Relaxed structures: V2Pt3

In V2Pt3, one Pt atom in 15 (next to 8 Pt and 4 V) was replaced by Ni, Pd or Ir. All runs used one cell of 25 atoms, in which the atoms and the lattice relaxed.

V2Pt3 (I4/mmm), relaxed in HSE06:
{"group": "I4/mmm", "cell": {"a": 2.689, "c": 19.475}, "sites": [["Pt", "2a", 0, 0, 0], ["Pt", "4e", 0, 0, 0.1935], ["V", "4e", 0, 0, 0.4009]]}

Ni substituting for Pt (next to 8 Pt and 4 V) in V2Pt3 (I4/mmm), 1 in 15, relaxed in r2SCAN:
{"group": "I4", "cell": {"a": 6.028, "c": 19.381}, "sites": [["Ni", "2a", 0, 0, 0.995], ["Pt", "2a", 0, 0, 0.6063], ["Pt", "2a", 0, 0, 0.7996], ["Pt", "8c", 0.0993, 0.2987, 0.1054], ["Pt", "8c", 0.1, 0.3, 0.3002], ["Pt", "8c", 0.1081, 0.3033, 0.4934], ["V", "2a", 0, 0, 0.2003], ["V", "2a", 0, 0, 0.4001], ["V", "8c", 0.0986, 0.2953, 0.9003], ["V", "8c", 0.0997, 0.3012, 0.7004]]}

Ni substituting for Pt (next to 8 Pt and 4 V) in V2Pt3 (I4/mmm), 1 in 15, relaxed in PBEsol:
{"group": "I4", "cell": {"a": 6.001, "c": 19.234}, "sites": [["Ni", "2a", 0, 0, 0.995], ["Pt", "2a", 0, 0, 0.6059], ["Pt", "2a", 0, 0, 0.7999], ["Pt", "8c", 0.0993, 0.2987, 0.1051], ["Pt", "8c", 0.0999, 0.3, 0.3002], ["Pt", "8c", 0.1073, 0.303, 0.4937], ["V", "2a", 0, 0, 0.2002], ["V", "2a", 0, 0, 0.4001], ["V", "8c", 0.0987, 0.2962, 0.9004], ["V", "8c", 0.0996, 0.3008, 0.7002]]}

Ni substituting for Pt (next to 8 Pt and 4 V) in V2Pt3 (I4/mmm), 1 in 15, relaxed in HSE06:
{"group": "I4", "cell": {"a": 5.985, "c": 19.42}, "sites": [["Ni", "2a", 0, 0, 0.3952], ["Pt", "2a", 0, 0, 0.0062], ["Pt", "2a", 0, 0, 0.1995], ["Pt", "8c", 0.0994, 0.299, 0.5053], ["Pt", "8c", 0.1001, 0.3, 0.7003], ["Pt", "8c", 0.1085, 0.3035, 0.8936], ["V", "2a", 0, 0, 0.6004], ["V", "2a", 0, 0, 0.8001], ["V", "8c", 0.099, 0.2947, 0.2999], ["V", "8c", 0.0994, 0.3026, 0.1005]]}

Pd substituting for Pt (next to 8 Pt and 4 V) in V2Pt3 (I4/mmm), 1 in 15, relaxed in r2SCAN:
{"group": "I4", "cell": {"a": 6.054, "c": 19.433}, "sites": [["Pd", "2a", 0, 0, 0.3954], ["Pt", "2a", 0, 0, 0.0065], ["Pt", "2a", 0, 0, 0.2009], ["Pt", "8c", 0.0999, 0.3003, 0.5067], ["Pt", "8c", 0.1, 0.3, 0.6998], ["Pt", "8c", 0.1001, 0.3008, 0.893], ["V", "2a", 0, 0, 0.6004], ["V", "2a", 0, 0, 0.7992], ["V", "8c", 0.0994, 0.2995, 0.1007], ["V", "8c", 0.1006, 0.3025, 0.2993]]}

Pd substituting for Pt (next to 8 Pt and 4 V) in V2Pt3 (I4/mmm), 1 in 15, relaxed in PBEsol:
{"group": "I4", "cell": {"a": 6.025, "c": 19.282}, "sites": [["Pd", "2a", 0, 0, 0.9955], ["Pt", "2a", 0, 0, 0.6062], ["Pt", "2a", 0, 0, 0.8006], ["Pt", "8c", 0.0999, 0.3002, 0.1064], ["Pt", "8c", 0.1, 0.3, 0.2999], ["Pt", "8c", 0.1001, 0.3007, 0.4933], ["V", "2a", 0, 0, 0.2003], ["V", "2a", 0, 0, 0.3994], ["V", "8c", 0.0996, 0.2997, 0.7005], ["V", "8c", 0.1005, 0.3018, 0.8994]]}

Pd substituting for Pt (next to 8 Pt and 4 V) in V2Pt3 (I4/mmm), 1 in 15, relaxed in HSE06:
{"group": "I4", "cell": {"a": 6.011, "c": 19.465}, "sites": [["Pd", "2a", 0, 0, 0.9951], ["Pt", "2a", 0, 0, 0.6063], ["Pt", "2a", 0, 0, 0.8015], ["Pt", "8c", 0.0999, 0.3003, 0.1065], ["Pt", "8c", 0.1002, 0.3, 0.2997], ["Pt", "8c", 0.1004, 0.3008, 0.4933], ["V", "2a", 0, 0, 0.2005], ["V", "2a", 0, 0, 0.3989], ["V", "8c", 0.099, 0.299, 0.7008], ["V", "8c", 0.1005, 0.3066, 0.8991]]}

Ir substituting for Pt (next to 8 Pt and 4 V) in V2Pt3 (I4/mmm), 1 in 15, relaxed in r2SCAN:
{"group": "I4", "cell": {"a": 6.061, "c": 19.365}, "sites": [["Ir", "2a", 0, 0, 0.9911], ["Pt", "2a", 0, 0, 0.607], ["Pt", "2a", 0, 0, 0.7988], ["Pt", "8c", 0.0999, 0.2992, 0.106], ["Pt", "8c", 0.0999, 0.2999, 0.3003], ["Pt", "8c", 0.1011, 0.3002, 0.4936], ["V", "2a", 0, 0, 0.2006], ["V", "2a", 0, 0, 0.4001], ["V", "8c", 0.0983, 0.2937, 0.9], ["V", "8c", 0.1009, 0.3012, 0.7006]]}

Ir substituting for Pt (next to 8 Pt and 4 V) in V2Pt3 (I4/mmm), 1 in 15, relaxed in PBEsol:
{"group": "I4", "cell": {"a": 6.033, "c": 19.22}, "sites": [["Ir", "2a", 0, 0, 0.3916], ["Pt", "2a", 0, 0, 0.0066], ["Pt", "2a", 0, 0, 0.1993], ["Pt", "8c", 0.0999, 0.2992, 0.5058], ["Pt", "8c", 0.1, 0.2999, 0.7002], ["Pt", "8c", 0.1011, 0.3002, 0.8938], ["V", "2a", 0, 0, 0.6005], ["V", "2a", 0, 0, 0.8001], ["V", "8c", 0.0986, 0.2951, 0.3001], ["V", "8c", 0.1006, 0.3007, 0.1005]]}

Ir substituting for Pt (next to 8 Pt and 4 V) in V2Pt3 (I4/mmm), 1 in 15, relaxed in HSE06:
{"group": "I4", "cell": {"a": 6.018, "c": 19.39}, "sites": [["Ir", "2a", 0, 0, 0.9914], ["Pt", "2a", 0, 0, 0.6069], ["Pt", "2a", 0, 0, 0.798], ["Pt", "8c", 0.0997, 0.2999, 0.3005], ["Pt", "8c", 0.1, 0.2993, 0.1058], ["Pt", "8c", 0.1009, 0.3003, 0.4937], ["V", "2a", 0, 0, 0.2009], ["V", "2a", 0, 0, 0.4004], ["V", "8c", 0.0975, 0.2895, 0.8999], ["V", "8c", 0.1012, 0.3037, 0.7008]]}
